Relaxed structures: SnSiGe2

Films of SnSiGe2 with (010) faces were cut to different thicknesses. Hydrogen caps every broken bond. Indices refer to the conventional cell of the ordered crystal (Fmm2). The in-plane lattice was held at the bulk's, and all atoms relaxed.

SnSiGe2 (Fmm2), relaxed in PBEsol (GPAW):
{"group": "Fmm2", "cell": {"a": 4.132, "b": 9.897, "c": 10.279}, "sites": [["Ge", "8c", 0, 0.1808, 0.0081], ["Si", "4a", 0, 0, 0.1682], ["Sn", "4a", 0, 0, 0.8157]]}

The (010) surface of SnSiGe2 (Fmm2), 4.9 Å film, hydrogen-capped, relaxed in PBEsol (GPAW):
8
Lattice="4.1324 0 0 -2.0662 5.1396 0 0 0 18.3034" pbc="T T F"
H 0.829 0.115 6.446
H 3.303 0.115 6.446
Ge 2.066 0.049 7.381
Si 2.066 1.695 9.152
Sn 0 3.218 9.152
Ge 2.066 0.049 10.922
H 0.829 0.115 11.858
H 3.303 0.115 11.858

The (010) surface of SnSiGe2 (Fmm2), 9.9 Å film, hydrogen-capped, relaxed in PBEsol (GPAW):
12
Lattice="4.1324 0 0 -2.0662 5.1396 0 0 0 23.2527" pbc="T T F"
H 0.822 0.125 6.45
H 3.311 0.125 6.45
Ge 2.066 0.065 7.381
Sn 0 3.227 9.141
Si 2.066 1.707 9.151
Ge 2.066 0.056 10.941
Ge 0 0.056 12.311
Si 0 1.707 14.102
Sn 2.066 3.227 14.112
Ge 0 0.065 15.872
H 1.245 0.125 16.803
H 2.888 0.125 16.803

The (010) surface of SnSiGe2 (Fmm2), 14.8 Å film, hydrogen-capped, relaxed in PBEsol (GPAW):
16
Lattice="4.1324 0 0 -2.0662 5.1396 0 0 0 28.202" pbc="T T F"
H 0.821 0.13 6.447
H 3.311 0.13 6.447
Ge 2.066 0.071 7.377
Si 2.066 1.712 9.147
Sn 0 3.233 9.138
Ge 2.066 0.062 10.942
Ge 0 0.067 12.313
Si 0 1.712 14.101
Sn 2.066 3.23 14.101
Ge 0 0.067 15.889
Ge 2.066 0.062 17.26
Si 2.066 1.712 19.055
Sn 0 3.233 19.064
Ge 2.066 0.071 20.825
H 0.821 0.13 21.755
H 3.311 0.13 21.755
